Relaxed structures: SnSi4C3Ge2

In SnSi4C3Ge2 at 8 GPa, every Sn atom was replaced by Zr or Pb. Each began in the structure of SnSi4C3Ge2, and the atoms and the lattice relaxed at 8 GPa within its symmetry.

SnSi4C3Ge2 (R3m), at 8 GPa, relaxed in LDA (VASP):
{"group": "R3m", "cell": {"a": 3.341, "c": 43.588}, "sites": [["C", "3a", 0, 0, 0.2091], ["C", "3a", 0, 0, 0.5975], ["C", "3a", 0, 0, 0.9853], ["Ge", "3a", 0, 0, 0.395], ["Ge", "3a", 0, 0, 0.8068], ["Si", "3a", 0, 0, 0.1666], ["Si", "3a", 0, 0, 0.5549], ["Si", "3a", 0, 0, 0.7548], ["Si", "3a", 0, 0, 0.9432], ["Sn", "3a", 0, 0, 0.3368]]}

ZrSi4C3Ge2 (R3m), at 8 GPa, relaxed in LDA (VASP):
{"group": "R3m", "cell": {"a": 3.22, "c": 46.097}, "sites": [["C", "3a", 0, 0, 0.2097], ["C", "3a", 0, 0, 0.5957], ["C", "3a", 0, 0, 0.9819], ["Ge", "3a", 0, 0, 0.393], ["Ge", "3a", 0, 0, 0.8077], ["Si", "3a", 0, 0, 0.1696], ["Si", "3a", 0, 0, 0.5558], ["Si", "3a", 0, 0, 0.7581], ["Si", "3a", 0, 0, 0.9424], ["Zr", "3a", 0, 0, 0.3362]]}

PbSi4C3Ge2 (R3m), at 8 GPa, relaxed in LDA (VASP):
{"group": "R3m", "cell": {"a": 3.41, "c": 43.316}, "sites": [["C", "3a", 0, 0, 0.2084], ["C", "3a", 0, 0, 0.5968], ["C", "3a", 0, 0, 0.9844], ["Ge", "3a", 0, 0, 0.3978], ["Ge", "3a", 0, 0, 0.8076], ["Pb", "3a", 0, 0, 0.338], ["Si", "3a", 0, 0, 0.1655], ["Si", "3a", 0, 0, 0.554], ["Si", "3a", 0, 0, 0.7551], ["Si", "3a", 0, 0, 0.9424]]}
